Relaxed structures: NbRu2Al

In NbRu2Al, every Ru atom was replaced by Co, Rh or Ir. Each began in the structure of NbRu2Al, and the atoms and the lattice relaxed within its symmetry.

NbRu2Al (P4/mmm), relaxed in PBEsol (VASP):
{"group": "P4/mmm", "cell": {"a": 3.08, "c": 6.053}, "sites": [["Al", "1b", 0, 0, 0.5], ["Nb", "1a", 0, 0, 0], ["Ru", "2h", 0.5, 0.5, 0.2558]]}

NbCo2Al (P4/mmm), relaxed in PBEsol (VASP):
{"group": "P4/mmm", "cell": {"a": 2.765, "c": 6.5}, "sites": [["Al", "1b", 0, 0, 0.5], ["Co", "2h", 0.5, 0.5, 0.2739], ["Nb", "1a", 0, 0, 0]]}

NbCo2Al (P4/mmm), relaxed in LDA (GPAW):
{"group": "P4/mmm", "cell": {"a": 2.741, "c": 6.454}, "sites": [["Al", "1b", 0, 0, 0.5], ["Co", "2h", 0.5, 0.5, 0.274], ["Nb", "1a", 0, 0, 0]]}

NbRh2Al (P4/mmm), relaxed in LDA (GPAW):
{"group": "P4/mmm", "cell": {"a": 2.851, "c": 6.879}, "sites": [["Al", "1b", 0, 0, 0.5], ["Nb", "1a", 0, 0, 0], ["Rh", "2h", 0.5, 0.5, 0.2732]]}

NbIr2Al (P4/mmm), relaxed in LDA (GPAW):
{"group": "P4/mmm", "cell": {"a": 2.856, "c": 6.952}, "sites": [["Al", "1b", 0, 0, 0.5], ["Ir", "2h", 0.5, 0.5, 0.2715], ["Nb", "1a", 0, 0, 0]]}

NbCo2Al (P4/mmm), held on the lattice of NbRu2Al, spin-polarized, relaxed in PBEsol (VASP):
{"group": "P4/mmm", "cell": {"a": 3.08, "c": 6.053}, "sites": [["Al", "1b", 0, 0, 0.5], ["Co", "2h", 0.5, 0.5, 0.2484], ["Nb", "1a", 0, 0, 0]]}

NbCo2Al (P4/mmm), held on the lattice of NbRu2Al, spin-polarized, relaxed in LDA (GPAW):
{"group": "P4/mmm", "cell": {"a": 3.058, "c": 6.015}, "sites": [["Al", "1b", 0, 0, 0.5], ["Co", "2h", 0.5, 0.5, 0.2465], ["Nb", "1a", 0, 0, 0]]}
